Computed properties of CoIrCu4In6 (C2/m)

CoIrCu4In6 was derived from CoNi2Al3 (P-3m1; itself made from NiAl by substitution) by replacing Al by In, then replacing Ni by Cu, then replacing 50% of the Co by Ir in an ordered pattern.

Our DFT code relaxed the cell in r2SCAN, with our DFT code's soft PAW datasets, plane waves to 500 eV, Gaussian smearing of 0.1 eV. A copy was also relaxed with the hybrid HSE06 (our DFT code), PBEsol (our DFT code) and the machine-learned potential PET-OMat-S.

Computing times, on virtual CPUs of a shared AMD EPYC server
Method | k-points | One run
r2SCAN (our DFT code) | 9×9×9 | 4.3 min on 2 CPUs
r2SCAN (VASP) | 9×9×9 | not given
PBEsol (our DFT code) | 9×9×9 | 2.6 min on 2 CPUs
r2SCAN+rVV10 (our DFT code) | 9×9×9 | 2.5 min on 2 CPUs
HSE06 (our DFT code) | 9×9×9 | 3.3 min on 16 CPUs
PET-OMat-S | n/a | under 1 s on 1 CPU
One run is the wall time to compute the 12-atom cell from scratch, at fixed geometry with those k-points, plus any analysis of its bands, orbitals and charges, which differs between methods.

A machine-learned potential finds that this structure, once disturbed, distorts and gains at least 31 meV per atom. The properties listed below are for a state with no moment on Co. HSE06 tends to make a metal's bands too wide and its moments too large, so a GGA is often nearer to measurement. The density of states is a broadened average over interpolated bands, and can be 20% or more from the value at the Fermi level itself.

Property | r2SCAN | HSE06 | PBEsol | PET-OMat-S
Formation energy (eV/atom) | 0.070 | 0.040 | 0.069 | 0.094
Volume per atom (Å³) | 16.25 | 16.40 | 16.01 | 16.82
Bulk modulus (GPa) | n/a | n/a | 124 | 96
Density of states within 0.4 eV of E_F (states/eV per atom) | 0.34 | 0.26 | 0.37 | n/a
Shear modulus (GPa) | n/a | n/a | 27 | 14
Debye temperature from elasticity (K) | n/a | n/a | 218 | 160

It has no band gap in r2SCAN. It has none in HSE06 either. VdW-DF2 in the program VASP has no result, as its relaxation didn't settle in 14 steps.

At 0 K, PBEsol finds a vibration that is very soft or unstable. In r2SCAN it is unstable against its elements.

The crystal is monoclinic, C2/m (No. 12), with a = 13.545 Å, b = 4.507 Å, c = 7.813 Å, β = 125.2°. Its sites are In 4i (0.5854, 0, 0.259), 4i (0.0832, 0, 0.744), 4i (0.2541, 0, 0.250); Ir 2a (0, 0, 0); Co 2d (0, 1/2, 1/2); Cu 4i (0.1627, 0, 0.495), 4i (0.3433, 0, 0.007).